Orthorhombic PbFe2HfO6 from first principles

The starting structure is that of BiFeO3 (Pnma), with Bi replaced by equal parts of Pb and Hf in one ordered arrangement.

We optimised the atoms and lattice with plane-wave HSE06 in our DFT code, keeping the symmetry. For comparison we relaxed it with r2SCAN (our DFT code) and the machine-learned potential MACE-MPA-0.

Computing times, on virtual CPUs of a shared AMD EPYC server
Method | k-points | One run
HSE06 (our DFT code) | 4×6×6 | 1.9 min on 16 CPUs
r2SCAN (our DFT code) | 4×6×6 | 3 min on 2 CPUs
MS-B86bl (VASP) | 4×6×6 | not given
r2SCAN+rVV10 (our DFT code) | 4×6×6 | 2.4 min on 2 CPUs
MACE-MPA-0 | n/a | under 1 s on 1 CPU
PBEsol+DMFT (w2dynamics) | 6×6×4 | not given
One run is the wall time to compute the 20-atom cell from scratch, at fixed geometry with those k-points, plus any analysis of its bands, orbitals and charges, which differs between methods. DMFT's k-points and times are for primitive cells, which can have fewer atoms, and one run covers its bands and all the iterations of its loop.

Spin-orbit coupling is left out of the properties listed below, though the crystal holds Pb. Bulk PbFe2HfO6 was computed with parallel spins. At its relaxed geometry under PBEsol, the lower of two antiparallel starts ends about 195 meV per magnetic atom lower, so the moment, gap and stability given are not the ground state's. That test may not hold for HSE06, which finds much larger moments.

data_PbFe2HfO6
_symmetry_space_group_name_H-M 'Pmn21'
_symmetry_Int_Tables_number 31
_cell_length_a 7.693
_cell_length_b 5.609
_cell_length_c 5.362
_cell_angle_alpha 90
_cell_angle_beta 90
_cell_angle_gamma 90
loop_
_atom_site_label
_atom_site_fract_x
_atom_site_fract_y
_atom_site_fract_z
O1 0 0.8145 0.4225
O2 0 0.2655 0.1649
O3 0.3121 0.0058 0.2643
O4 0.3166 0.5666 0.1673
Fe1 0.2508 0.2583 0.0059
Hf1 0 0.1821 0.5386
Pb1 0 0.7213 0.9989

Property | Method and value
Band gap (eV) | HSE06 gives 1.87, r2SCAN gives 0.63
Formation energy (eV/atom) | HSE06 gives −2.031, r2SCAN gives −2.078
Spin moment per atom (μB) | HSE06 gives 1.00, r2SCAN gives 1.00
Volume per atom (Å³) | HSE06 gives 11.57, r2SCAN gives 11.60, MACE-MPA-0 gives 12.05

Local-orbital PBEsol in the program CP2K disagrees on the band gap, giving 0.00 eV. PBEsol in our DFT code disagrees on the band gap, giving 0.00 eV. Dynamical mean-field theory (PBEsol+DMFT in w2dynamics; U = 7.2 eV and J = 0.82 eV on Fe d; a static U of 8 eV on O p) describes the paramagnet at 600 K. Such results depend on U and J, and a gap is typically 0.6 eV off. The paramagnet is an insulator, whose states are 27% Fe d just below the gap and 88% just above. It has a gap of about 3.6 eV and unscreened d moments of up to 4.7 μB.

At 0 K, PBEsol in our DFT code finds it unstable in this magnetic order.